Relaxed structures: Hf3SiC

In Hf3SiC, every Si atom was replaced by Ge or Pb. Each began in the structure of Hf3SiC, and the atoms and the lattice relaxed within its symmetry.

Hf3SiC (Cmcm), relaxed in r2SCAN+rVV10:
{"group": "Cmcm", "cell": {"a": 3.419, "b": 11.001, "c": 8.657}, "sites": [["C", "4a", 0, 0, 0], ["Hf", "4c", 0, 0.0567, 0.75], ["Hf", "8f", 0, 0.3683, 0.5512], ["Si", "4c", 0, 0.2513, 0.25]]}

Hf3SiC (Cmcm), relaxed in HSE12s:
{"group": "Cmcm", "cell": {"a": 3.43, "b": 11.076, "c": 8.677}, "sites": [["C", "4a", 0, 0, 0], ["Hf", "4c", 0, 0.0567, 0.75], ["Hf", "8f", 0, 0.3691, 0.5511], ["Si", "4c", 0, 0.2515, 0.25]]}

Hf3SiC (Cmcm), relaxed in HSE06:
{"group": "Cmcm", "cell": {"a": 3.433, "b": 11.055, "c": 8.673}, "sites": [["C", "4a", 0, 0, 0], ["Hf", "4c", 0, 0.0567, 0.75], ["Hf", "8f", 0, 0.3689, 0.5508], ["Si", "4c", 0, 0.2512, 0.25]]}

Hf3GeC (Cmcm), relaxed in PBEsol:
{"group": "Cmcm", "cell": {"a": 3.42, "b": 11.02, "c": 8.679}, "sites": [["C", "4a", 0, 0, 0], ["Ge", "4c", 0, 0.2513, 0.25], ["Hf", "4c", 0, 0.0541, 0.75], ["Hf", "8f", 0, 0.3699, 0.5502]]}

Hf3GeC (Cmcm), relaxed in r2SCAN+rVV10:
{"group": "Cmcm", "cell": {"a": 3.448, "b": 11.045, "c": 8.691}, "sites": [["C", "4a", 0, 0, 0], ["Ge", "4c", 0, 0.2513, 0.25], ["Hf", "4c", 0, 0.055, 0.75], ["Hf", "8f", 0, 0.3696, 0.5506]]}

Hf3GeC (Cmcm), relaxed in HSE06:
{"group": "Cmcm", "cell": {"a": 3.458, "b": 11.114, "c": 8.715}, "sites": [["C", "4a", 0, 0, 0], ["Ge", "4c", 0, 0.2513, 0.25], ["Hf", "4c", 0, 0.0548, 0.75], ["Hf", "8f", 0, 0.3703, 0.5502]]}

Hf3PbC (Cmcm), relaxed in PBEsol:
{"group": "Cmcm", "cell": {"a": 3.363, "b": 12.191, "c": 8.958}, "sites": [["C", "4a", 0, 0, 0], ["Hf", "4c", 0, 0.0366, 0.75], ["Hf", "8f", 0, 0.3822, 0.5438], ["Pb", "4c", 0, 0.2571, 0.25]]}

Hf3PbC (Cmcm), relaxed in r2SCAN+rVV10:
{"group": "Cmcm", "cell": {"a": 3.388, "b": 12.178, "c": 8.981}, "sites": [["C", "4a", 0, 0, 0], ["Hf", "4c", 0, 0.0374, 0.75], ["Hf", "8f", 0, 0.3818, 0.5442], ["Pb", "4c", 0, 0.257, 0.25]]}

Hf3PbC (Cmcm), relaxed in HSE12s:
{"group": "Cmcm", "cell": {"a": 3.389, "b": 12.354, "c": 8.987}, "sites": [["C", "4a", 0, 0, 0], ["Hf", "4c", 0, 0.0379, 0.75], ["Hf", "8f", 0, 0.3832, 0.5447], ["Pb", "4c", 0, 0.2576, 0.25]]}

Hf3PbC (Cmcm), relaxed in HSE06:
{"group": "Cmcm", "cell": {"a": 3.387, "b": 12.359, "c": 8.982}, "sites": [["C", "4a", 0, 0, 0], ["Hf", "4c", 0, 0.038, 0.75], ["Hf", "8f", 0, 0.3833, 0.5448], ["Pb", "4c", 0, 0.2576, 0.25]]}

Hf3GeC (Cmcm), held on the lattice of Hf3SiC, relaxed in r2SCAN:
{"group": "Cmcm", "cell": {"a": 3.428, "b": 11.038, "c": 8.672}, "sites": [["C", "4a", 0, 0, 0], ["Ge", "4c", 0, 0.2515, 0.25], ["Hf", "4c", 0, 0.0549, 0.75], ["Hf", "8f", 0, 0.3696, 0.5506]]}

Hf3GeC (Cmcm), held on the lattice of Hf3SiC, relaxed in PBEsol:
{"group": "Cmcm", "cell": {"a": 3.394, "b": 10.964, "c": 8.646}, "sites": [["C", "4a", 0, 0, 0], ["Ge", "4c", 0, 0.2512, 0.25], ["Hf", "4c", 0, 0.0539, 0.75], ["Hf", "8f", 0, 0.3695, 0.55]]}

Hf3GeC (Cmcm), held on the lattice of Hf3SiC, relaxed in r2SCAN+rVV10:
{"group": "Cmcm", "cell": {"a": 3.419, "b": 11.001, "c": 8.657}, "sites": [["C", "4a", 0, 0, 0], ["Ge", "4c", 0, 0.2514, 0.25], ["Hf", "4c", 0, 0.0548, 0.75], ["Hf", "8f", 0, 0.3693, 0.5505]]}

Hf3GeC (Cmcm), held on the lattice of Hf3SiC, relaxed in HSE06:
{"group": "Cmcm", "cell": {"a": 3.433, "b": 11.055, "c": 8.674}, "sites": [["C", "4a", 0, 0, 0], ["Ge", "4c", 0, 0.2512, 0.25], ["Hf", "4c", 0, 0.0547, 0.75], ["Hf", "8f", 0, 0.3699, 0.55]]}
